Relaxed structures: MgNbPt2

In MgNbPt2, every Mg atom was replaced by Al, Zn or Cd. Each began in the structure of MgNbPt2, and the atoms and the lattice relaxed within its symmetry.

MgNbPt2 (P4/mmm), relaxed in LDA (our DFT code):
{"group": "P4/mmm", "cell": {"a": 2.837, "c": 7.569}, "sites": [["Mg", "1a", 0, 0, 0], ["Nb", "1b", 0, 0, 0.5], ["Pt", "2h", 0.5, 0.5, 0.2454]]}

MgNbPt2 (P4/mmm), relaxed in LAK (VASP):
{"group": "P4/mmm", "cell": {"a": 2.924, "c": 7.636}, "sites": [["Mg", "1a", 0, 0, 0], ["Nb", "1b", 0, 0, 0.5], ["Pt", "2h", 0.5, 0.5, 0.2409]]}

MgNbPt2 (P4/mmm), relaxed in optB88-vdW (SIESTA):
{"group": "P4/mmm", "cell": {"a": 2.913, "c": 7.628}, "sites": [["Mg", "1a", 0, 0, 0], ["Nb", "1b", 0, 0, 0.5], ["Pt", "2h", 0.5, 0.5, 0.245]]}

AlNbPt2 (P4/mmm), relaxed in LDA (our DFT code):
{"group": "P4/mmm", "cell": {"a": 2.832, "c": 7.341}, "sites": [["Al", "1a", 0, 0, 0], ["Nb", "1b", 0, 0, 0.5], ["Pt", "2h", 0.5, 0.5, 0.2244]]}

AlNbPt2 (P4/mmm), relaxed in r2SCAN-L (VASP):
{"group": "P4/mmm", "cell": {"a": 2.893, "c": 7.376}, "sites": [["Al", "1a", 0, 0, 0], ["Nb", "1b", 0, 0, 0.5], ["Pt", "2h", 0.5, 0.5, 0.2216]]}

AlNbPt2 (P4/mmm), relaxed in LAK (VASP):
{"group": "P4/mmm", "cell": {"a": 2.916, "c": 7.388}, "sites": [["Al", "1a", 0, 0, 0], ["Nb", "1b", 0, 0, 0.5], ["Pt", "2h", 0.5, 0.5, 0.2165]]}

ZnNbPt2 (P4/mmm), relaxed in r2SCAN (our DFT code) (doubtful):
{"group": "P4/mmm", "cell": {"a": 2.842, "c": 7.505}, "sites": [["Nb", "1b", 0, 0, 0.5], ["Pt", "2h", 0.5, 0.5, 0.2369], ["Zn", "1a", 0, 0, 0]]}

ZnNbPt2 (P4/mmm), relaxed in PBEsol (VASP):
{"group": "P4/mmm", "cell": {"a": 2.822, "c": 7.491}, "sites": [["Nb", "1b", 0, 0, 0.5], ["Pt", "2h", 0.5, 0.5, 0.2387], ["Zn", "1a", 0, 0, 0]]}

ZnNbPt2 (P4/mmm), relaxed in LDA (our DFT code):
{"group": "P4/mmm", "cell": {"a": 2.804, "c": 7.417}, "sites": [["Nb", "1b", 0, 0, 0.5], ["Pt", "2h", 0.5, 0.5, 0.2369], ["Zn", "1a", 0, 0, 0]]}

ZnNbPt2 (P4/mmm), relaxed in r2SCAN-L (VASP):
{"group": "P4/mmm", "cell": {"a": 2.861, "c": 7.556}, "sites": [["Nb", "1b", 0, 0, 0.5], ["Pt", "2h", 0.5, 0.5, 0.2385], ["Zn", "1a", 0, 0, 0]]}

ZnNbPt2 (P4/mmm), relaxed in LAK (VASP):
{"group": "P4/mmm", "cell": {"a": 2.894, "c": 7.588}, "sites": [["Nb", "1b", 0, 0, 0.5], ["Pt", "2h", 0.5, 0.5, 0.2371], ["Zn", "1a", 0, 0, 0]]}

ZnNbPt2 (P4/mmm), relaxed in HSE06 (our DFT code):
{"group": "P4/mmm", "cell": {"a": 2.833, "c": 7.538}, "sites": [["Nb", "1b", 0, 0, 0.5], ["Pt", "2h", 0.5, 0.5, 0.2392], ["Zn", "1a", 0, 0, 0]]}

CdNbPt2 (P4/mmm), relaxed in LDA (our DFT code):
{"group": "P4/mmm", "cell": {"a": 2.837, "c": 7.908}, "sites": [["Cd", "1a", 0, 0, 0], ["Nb", "1b", 0, 0, 0.5], ["Pt", "2h", 0.5, 0.5, 0.2597]]}

CdNbPt2 (P4/mmm), relaxed in r2SCAN-L (VASP):
{"group": "P4/mmm", "cell": {"a": 2.902, "c": 8.072}, "sites": [["Cd", "1a", 0, 0, 0], ["Nb", "1b", 0, 0, 0.5], ["Pt", "2h", 0.5, 0.5, 0.2625]]}

CdNbPt2 (P4/mmm), relaxed in LAK (VASP):
{"group": "P4/mmm", "cell": {"a": 2.941, "c": 8.168}, "sites": [["Cd", "1a", 0, 0, 0], ["Nb", "1b", 0, 0, 0.5], ["Pt", "2h", 0.5, 0.5, 0.2639]]}

CdNbPt2 (P4/mmm), relaxed in HSE06 (our DFT code):
{"group": "P4/mmm", "cell": {"a": 2.876, "c": 8.002}, "sites": [["Cd", "1a", 0, 0, 0], ["Nb", "1b", 0, 0, 0.5], ["Pt", "2h", 0.5, 0.5, 0.2623]]}

CdNbPt2 (P4/mmm), relaxed in optB88-vdW (SIESTA):
{"group": "P4/mmm", "cell": {"a": 2.909, "c": 8.071}, "sites": [["Cd", "1a", 0, 0, 0], ["Nb", "1b", 0, 0, 0.5], ["Pt", "2h", 0.5, 0.5, 0.2631]]}

ZnNbPt2 (P4/mmm), held on the lattice of MgNbPt2, relaxed in r2SCAN (our DFT code):
{"group": "P4/mmm", "cell": {"a": 2.878, "c": 7.635}, "sites": [["Nb", "1b", 0, 0, 0.5], ["Pt", "2h", 0.5, 0.5, 0.2396], ["Zn", "1a", 0, 0, 0]]}

ZnNbPt2 (P4/mmm), held on the lattice of MgNbPt2, relaxed in PBEsol (VASP):
{"group": "P4/mmm", "cell": {"a": 2.856, "c": 7.641}, "sites": [["Nb", "1b", 0, 0, 0.5], ["Pt", "2h", 0.5, 0.5, 0.2418], ["Zn", "1a", 0, 0, 0]]}

ZnNbPt2 (P4/mmm), held on the lattice of MgNbPt2, relaxed in LDA (our DFT code):
{"group": "P4/mmm", "cell": {"a": 2.837, "c": 7.569}, "sites": [["Nb", "1b", 0, 0, 0.5], ["Pt", "2h", 0.5, 0.5, 0.2396], ["Zn", "1a", 0, 0, 0]]}

ZnNbPt2 (P4/mmm), held on the lattice of MgNbPt2, relaxed in r2SCAN-L (VASP):
{"group": "P4/mmm", "cell": {"a": 2.895, "c": 7.647}, "sites": [["Nb", "1b", 0, 0, 0.5], ["Pt", "2h", 0.5, 0.5, 0.2406], ["Zn", "1a", 0, 0, 0]]}

ZnNbPt2 (P4/mmm), held on the lattice of MgNbPt2, relaxed in LAK (VASP):
{"group": "P4/mmm", "cell": {"a": 2.924, "c": 7.634}, "sites": [["Nb", "1b", 0, 0, 0.5], ["Pt", "2h", 0.5, 0.5, 0.2385], ["Zn", "1a", 0, 0, 0]]}

ZnNbPt2 (P4/mmm), held on the lattice of MgNbPt2, relaxed in HSE06 (our DFT code):
{"group": "P4/mmm", "cell": {"a": 2.866, "c": 7.651}, "sites": [["Nb", "1b", 0, 0, 0.5], ["Pt", "2h", 0.5, 0.5, 0.2419], ["Zn", "1a", 0, 0, 0]]}
